Relaxed structures: CaHfSiO5

In CaHfSiO5, every Ca atom was replaced by Mg, Zn or Ba. Each began in the structure of CaHfSiO5, and the atoms and the lattice relaxed within its symmetry.

CaHfSiO5 (C2/c), relaxed in LDA (SIESTA):
{"group": "C2/c", "cell": {"a": 6.587, "b": 8.827, "c": 7.233, "beta": 112.97}, "sites": [["Ca", "4e", 0, 0.3358, 0.75], ["Hf", "4a", 0, 0, 0], ["O", "4e", 0, 0.0893, 0.75], ["O", "8f", 0.1118, 0.2122, 0.1297], ["O", "8f", 0.1744, 0.4344, 0.4136], ["Si", "4e", 0, 0.3196, 0.25]]}

MgHfSiO5 (C2/c), unstable to distortion according to a learned potential, relaxed in PBEsol (our DFT code):
{"group": "C2/c", "cell": {"a": 7.565, "b": 8.257, "c": 7.439, "beta": 118.35}, "sites": [["Hf", "4a", 0, 0, 0], ["Mg", "4e", 0, 0.3209, 0.75], ["O", "4e", 0, 0.0899, 0.75], ["O", "8f", 0.0169, 0.2463, 0.0757], ["O", "8f", 0.1857, 0.4888, 0.3523], ["Si", "4e", 0, 0.3562, 0.25]]}

MgHfSiO5 (C2/c), unstable to distortion according to a learned potential, relaxed in LDA (SIESTA):
{"group": "C2/c", "cell": {"a": 7.437, "b": 8.224, "c": 7.35, "beta": 118.03}, "sites": [["Hf", "4a", 0, 0, 0], ["Mg", "4e", 0, 0.3213, 0.75], ["O", "4e", 0, 0.0899, 0.75], ["O", "8f", 0.0223, 0.2451, 0.0764], ["O", "8f", 0.1865, 0.4872, 0.3575], ["Si", "4e", 0, 0.3544, 0.25]]}

ZnHfSiO5 (C2/c), unstable to distortion according to a learned potential, relaxed in PBEsol (our DFT code):
{"group": "C2/c", "cell": {"a": 7.672, "b": 8.113, "c": 7.637, "beta": 119.5}, "sites": [["Hf", "4a", 0, 0, 0], ["O", "4e", 0, 0.0907, 0.75], ["O", "8f", 0.0091, 0.244, 0.0789], ["O", "8f", 0.1857, 0.4927, 0.3478], ["Si", "4e", 0, 0.3566, 0.25], ["Zn", "4e", 0, 0.3181, 0.75]]}

ZnHfSiO5 (C2/c), unstable to distortion according to a learned potential, relaxed in LDA (SIESTA):
{"group": "C2/c", "cell": {"a": 7.545, "b": 8.101, "c": 7.501, "beta": 119.24}, "sites": [["Hf", "4a", 0, 0, 0], ["O", "4e", 0, 0.0907, 0.75], ["O", "8f", 0.0129, 0.2436, 0.0773], ["O", "8f", 0.1867, 0.4917, 0.3515], ["Si", "4e", 0, 0.3551, 0.25], ["Zn", "4e", 0, 0.3186, 0.75]]}

BaHfSiO5 (C2/c), relaxed in LDA (SIESTA):
{"group": "C2/c", "cell": {"a": 6.904, "b": 9.296, "c": 7.431, "beta": 113.63}, "sites": [["Ba", "4e", 0, 0.3349, 0.75], ["Hf", "4a", 0, 0, 0], ["O", "4e", 0, 0.0688, 0.75], ["O", "8f", 0.0874, 0.2085, 0.1168], ["O", "8f", 0.1877, 0.4179, 0.3988], ["Si", "4e", 0, 0.3114, 0.25]]}
